Monoclinic Al3In3Ga2P2As6 from first principles

This crystal was modelled from In3GaPAs3 (P3m1; itself made from InAs by substitution) by replacing 50% of the In by Al in an ordered pattern.

How was it computed?
r2SCAN: meta-GGA DFT (VASP), gave the structure
HSE06: hybrid DFT (VASP), at the r2SCAN geometry

Computing times, on virtual CPUs of a shared Intel Xeon server
Method | k-points | One run
r2SCAN (VASP) | 6×6×6 | 3.2 min on 16 CPUs
r2SCAN+rVV10 (VASP) | 6×6×6 | 8.4 min on 8 CPUs
TASK (VASP) | 6×6×6 | 27 min on 8 CPUs
r2SCAN0 (VASP) | 3×3×3 | 8.7 min on 16 CPUs
HSE06 (VASP) | 3×3×3 | 10 min on 16 CPUs
One run is the wall time to compute the 16-atom cell from scratch, at fixed geometry with those k-points, plus any analysis of its bands, orbitals and charges, which differs between methods.

The formation energy's elemental references include orthorhombic P.

Where are the atoms?
data_Al3In3Ga2P2As6
_symmetry_space_group_name_H-M 'Cm'
_symmetry_Int_Tables_number 8
_cell_length_a 27.785
_cell_length_b 4.073
_cell_length_c 7.06
_cell_angle_alpha 90
_cell_angle_beta 104.7
_cell_angle_gamma 90
loop_
_atom_site_label
_atom_site_fract_x
_atom_site_fract_y
_atom_site_fract_z
P1 0.4636 0 0.4483
P2 0.9726 0 0.9861
Ga1 0.7529 0 0.4191
Ga2 0.2494 0 0.9147
As1 0.2228 0 0.2247
As2 0.7195 0 0.716
As3 0.5887 0 0.2743
As4 0.0965 0 0.7487
As5 0.8447 0 0.4988
As6 0.3406 0 0.0195
In1 0.1251 0 0.1304
Al1 0.6268 0 0.6243
Al2 0.4971 0 0.1689
In2 0.9982 0 0.659
Al3 0.3749 0 0.3719
In3 0.8776 0 0.8795

What does the calculation predict?
Method | Band gap (eV) | Formation energy (eV/atom) | Volume per atom (Å³) | Harmonic-mean electron mass (m_e)
r2SCAN | 0.96 | −0.486 | 24.15 | 0.097
HSE06 | 1.38 | n/a | n/a | n/a

In r2SCAN the gap is direct in this ordered cell; the valence edge is mainly As p. r2SCAN0 typically makes a semiconductor's gap 0.7 eV too wide. The hybrid r2SCAN0 in the program VASP disagrees on the band gap, giving 2.22 eV. PBEsol in the program VASP disagrees on the formation energy, giving −0.311 eV/atom. The tight-binding model GFN1-xTB has no result, as it failed a test of convergence.

What is known of its stability?
At 0 K, the machine-learned potential PET-MAD-S 1.6+D3(BJ) finds no imaginary vibration in a supercell of 32 atoms.